Relaxed structures: In6P5Sb

A uniaxial stress strained In6P5Sb along [100]. Positive strain is tensile. Indices refer to the conventional cell of the ordered crystal (Cm). On the cubic axes of the simpler crystal in which P and Sb aren't told apart, [100] is of the type <611>. The atoms and the rest of the lattice relaxed, so that the only stress is the imposed one.

In6P5Sb (Cm), -1% uniaxial strain along [100], relaxed in PBEsol:
{"group": "Cm", "cell": {"a": 18.252, "b": 4.241, "c": 8.508, "beta": 103.31}, "sites": [["In", "2a", 0.1653, 0.5, 0.334], ["In", "2a", 0.1804, 0.5, 0.8384], ["In", "2a", 0.3305, 0, 0.1701], ["In", "2a", 0.3363, 0, 0.6643], ["In", "2a", 0.493, 0.5, 0.013], ["In", "2a", 0.4954, 0.5, 0.4819], ["P", "2a", 0.0833, 0, 0.2908], ["P", "2a", 0.2509, 0.5, 0.1327], ["P", "2a", 0.2547, 0.5, 0.6192], ["P", "2a", 0.4115, 0, 0.9616], ["P", "2a", 0.4156, 0, 0.4519], ["Sb", "2a", 0.0827, 0, 0.7921]]}

In6P5Sb (Cm), -0.5% uniaxial strain along [100], relaxed in PBEsol:
{"group": "Cm", "cell": {"a": 18.344, "b": 4.233, "c": 8.494, "beta": 103.31}, "sites": [["In", "2a", 0.1653, 0.5, 0.3338], ["In", "2a", 0.1804, 0.5, 0.8383], ["In", "2a", 0.3305, 0, 0.17], ["In", "2a", 0.3363, 0, 0.6642], ["In", "2a", 0.4931, 0.5, 0.0129], ["In", "2a", 0.4955, 0.5, 0.4819], ["P", "2a", 0.0832, 0, 0.2909], ["P", "2a", 0.2509, 0.5, 0.1328], ["P", "2a", 0.2547, 0.5, 0.6191], ["P", "2a", 0.4116, 0, 0.9617], ["P", "2a", 0.4156, 0, 0.452], ["Sb", "2a", 0.0828, 0, 0.7923]]}

In6P5Sb (Cm), +0.5% uniaxial strain along [100], relaxed in PBEsol:
{"group": "Cm", "cell": {"a": 18.529, "b": 4.218, "c": 8.466, "beta": 103.31}, "sites": [["In", "2a", 0.0044, 0, 0.5179], ["In", "2a", 0.0068, 0, 0.9873], ["In", "2a", 0.1637, 0.5, 0.3361], ["In", "2a", 0.1693, 0.5, 0.8301], ["In", "2a", 0.3195, 0, 0.162], ["In", "2a", 0.3348, 0, 0.6666], ["P", "2a", 0.0843, 0.5, 0.5477], ["P", "2a", 0.0883, 0.5, 0.0381], ["P", "2a", 0.2454, 0, 0.381], ["P", "2a", 0.2491, 0, 0.8669], ["P", "2a", 0.4169, 0.5, 0.7089], ["Sb", "2a", 0.417, 0.5, 0.2073]]}

In6P5Sb (Cm), +1% uniaxial strain along [100], relaxed in PBEsol:
{"group": "Cm", "cell": {"a": 18.621, "b": 4.21, "c": 8.453, "beta": 103.32}, "sites": [["In", "2a", 0.0044, 0, 0.5178], ["In", "2a", 0.0068, 0, 0.9875], ["In", "2a", 0.1638, 0.5, 0.3362], ["In", "2a", 0.1693, 0.5, 0.8301], ["In", "2a", 0.3195, 0, 0.1622], ["In", "2a", 0.3349, 0, 0.6668], ["P", "2a", 0.0843, 0.5, 0.5476], ["P", "2a", 0.0883, 0.5, 0.038], ["P", "2a", 0.2455, 0, 0.3811], ["P", "2a", 0.249, 0, 0.8668], ["P", "2a", 0.417, 0.5, 0.7088], ["Sb", "2a", 0.4169, 0.5, 0.2071]]}

In6P5Sb (Cm), +1% uniaxial strain along [100], other dimensions held, relaxed in PBEsol:
{"group": "Cm", "cell": {"a": 18.621, "b": 4.226, "c": 8.484, "beta": 103.44}, "sites": [["In", "2a", 0.0044, 0, 0.5179], ["In", "2a", 0.0068, 0, 0.9875], ["In", "2a", 0.1638, 0.5, 0.3363], ["In", "2a", 0.1692, 0.5, 0.8302], ["In", "2a", 0.3196, 0, 0.1623], ["In", "2a", 0.3348, 0, 0.6669], ["P", "2a", 0.0843, 0.5, 0.5476], ["P", "2a", 0.0883, 0.5, 0.0379], ["P", "2a", 0.2455, 0, 0.3808], ["P", "2a", 0.249, 0, 0.8669], ["P", "2a", 0.4169, 0.5, 0.7087], ["Sb", "2a", 0.417, 0.5, 0.207]]}
